Crystal record: SnSi4C5 (I-4m2)

The starting structure is that of SiC (F-43m), with 1/5 of the Si replaced by Sn in one ordered arrangement.

The DFT code relaxed the cell in PBEsol, with the DFT code's soft PAW datasets, plane waves to 420 eV, Gaussian smearing of 0.02 eV. That geometry also served for the hybrid HSEsol. A copy was also relaxed with the machine-learned potential PET-OMat-S.

Computing times, on virtual CPUs of a shared Intel Xeon (Granite Rapids) server
Method | k-points | One run
PBEsol | 9×9×9 | 61 s on 1 CPU
HSEsol | 5×5×5 | 6.6 min on 1 CPU
PET-OMat-S | n/a | under 1 s on 1 CPU
One run is the wall time to compute the 10-atom cell from scratch, at fixed geometry with those k-points, plus any analysis of its bands, orbitals and charges, which differs between methods.

The HSEsol k-mesh misses a band edge, which was reached by a step of 0.38 eV along the PBEsol bands. The formation energy's elemental references include diamond-cubic C.

Band gap (eV): PBEsol gives 1.04, HSEsol gives 1.91
Formation energy (eV/atom): PBEsol gives 0.003, PET-OMat-S gives 0.011
Volume per atom (Å³): PBEsol gives 11.32, PET-OMat-S gives 11.52
Bulk modulus (GPa): PBEsol gives 202, PET-OMat-S gives 186
Harmonic-mean electron mass (m_e): PBEsol gives 0.294
Shear modulus (GPa): PBEsol gives 154, PET-OMat-S gives 151

In PBEsol the gap is indirect; the valence edge is mainly C p. The tight-binding model GFN1-xTB disagrees on the harmonic-mean electron mass, giving 0.443 m_e.

At 0 K, PBEsol finds no imaginary vibration at the zone centre.

The crystal is tetragonal (I-4m2). Its primitive cell in fractional coordinates:
a, b, c = 11.493, 11.493, 11.493 Å; α, β, γ = 164.15°, 164.15°, 22.48°
C 0.8124 0.8124 0
C 0.4054 0.4054 0
C 0 0 0
C 0.5946 0.5946 0
C 0.1876 0.1876 0
Si 0.4527 0.9527 0.5
Si 0.0473 0.5473 0.5
Si 0.642 0.142 0.5
Si 0.858 0.358 0.5
Sn 0.25 0.75 0.5